Crystal record: Mo2TiS6 (C2/m)

This crystal was modelled from Hf2TiS6 (C2/m; itself made from HfS2 by substitution) by replacing Hf by Mo.

We optimised the atoms and lattice with plane-wave rev-vdW-DF2 in VASP, keeping the symmetry.

Computing times, on virtual CPUs of a shared server
Method | k-points | One run
rev-vdW-DF2 (VASP) | 9×9×4 | 3.2 min on 16 CPUs
One run is the wall time to compute the 9-atom cell from scratch, at fixed geometry with those k-points, plus any analysis of its bands, orbitals and charges, which differs between methods.

The density of states is a broadened average over interpolated bands, and can be 20% or more from the value at the Fermi level itself. The formation energy's elemental references include the S8 molecule.

{"space_group": "C2/m (No. 12)", "abc_angstrom": [12.981, 3.236, 8.267], "angles": [90, 110.48, 90], "sites": [["S", "4i", 0.533, 0, 0.3083], ["S", "4i", 0.1417, 0, 0.0353], ["S", "4i", 0.1819, 0, 0.6494], ["Ti", "2b", 0, 0.5, 0], ["Mo", "4i", 0.1835, 0, 0.3612]]}

Method | Formation energy (eV/atom) | Volume per atom (Å³) | Density of states at E_F (states/eV per atom)
rev-vdW-DF2 | −1.045 | 18.07 | 0.34

It has no band gap in rev-vdW-DF2, and the states at the Fermi level are mainly Mo d and S p. Local-orbital LDA in the program SIESTA disagrees on the volume per atom, giving 16.73 Å³.